Ag2HgSiSe2Te2 (Aem2)

Ag2HgSiSe2Te2 was derived from Cu2HgSiSe2Te2 (Fmm2) by rearranging the Cu and Hg atoms into a pattern of space group Aem2, then replacing Cu by Ag.

How was it computed?
The geometry is from r2SCAN (VASP, 500 eV cutoff) under symmetry constraints. Single-point runs followed with the hybrid HSE06 (VASP). Values from PBEsol (VASP) follow a separate relaxation.

Computing times, on virtual CPUs of a shared AMD EPYC server
Method | k-points | One run
r2SCAN (VASP) | 4×4×3 | not given
PBEsol (VASP) | 4×4×3 | not given
r2SCAN+D3(BJ) (GPAW) | 4×4×3 | 11 min on 8 CPUs
HSE06 (VASP) | 2×2×2 | not given
One run is the wall time to compute the 16-atom cell from scratch, at fixed geometry with those k-points, plus any analysis of its bands, orbitals and charges, which differs between methods.

Spin-orbit coupling is left out of the properties listed below, though the crystal holds Hg and Te. Optical values are for the mean permittivity over polarisations, from direct transitions, broadened by 0.1 eV or more, and lack excitons, local fields and phonons. They have a k-mesh of their own (6×6×4), which can leave them a few per cent off. For HSE06 they come from the transitions of r2SCAN, all moved by the difference between the direct gaps, which can jump by a few tenths of an eV where that gap changes its k-point or its bands. The onset of absorption is not the band gap. In tests on known crystals, it was typically 23% too low in PBEsol and 8% too low in r2SCAN, but 9% too high with the hybrid HSE06. In tests on transparent crystals, the index at 589 nm was typically 11% too high in PBEsol and 6% too high in r2SCAN, and 3 or 4% off with the hybrid HSE06.

Where are the atoms?
data_Ag2HgSiSe2Te2
_symmetry_space_group_name_H-M 'Aem2'
_symmetry_Int_Tables_number 39
_cell_length_a 8.859
_cell_length_b 8.867
_cell_length_c 11.733
_cell_angle_alpha 90
_cell_angle_beta 90
_cell_angle_gamma 90
loop_
_atom_site_label
_atom_site_fract_x
_atom_site_fract_y
_atom_site_fract_z
Si1 0.2451 0.25 0.4804
Ag1 0.5 0 0.2606
Hg1 0 0 0.2361
Se1 0.459 0.25 0.3741
Se2 0.0215 0.25 0.3782
Te1 0.738 0.0183 0.1065
Ag2 0.7335 0.25 0.4854

What is known of its stability?
At 0 K, the machine-learned potential MACE-MPA-0+D3(BJ) finds a vibration that is very soft or unstable.

What does the calculation predict?
Property | r2SCAN | HSE06 | PBEsol
Band gap (eV) | 0.60 | 1.14 | 0.16
Formation energy (eV/atom) | −0.217 | n/a | −0.136
Volume per atom (Å³) | 28.81 | n/a | 27.89
Onset of strong absorption (10 per μm), in eV | 1.71 | 2.18 | 1.38
Reflectance at 589 nm (%) | 34.5 | 31.2 | 34.1
Refractive index at 589 nm | 3.34 | 3.49 | 3.18

In r2SCAN the gap is direct in this ordered cell; the valence edge is mainly Se p, Ag d and Te p.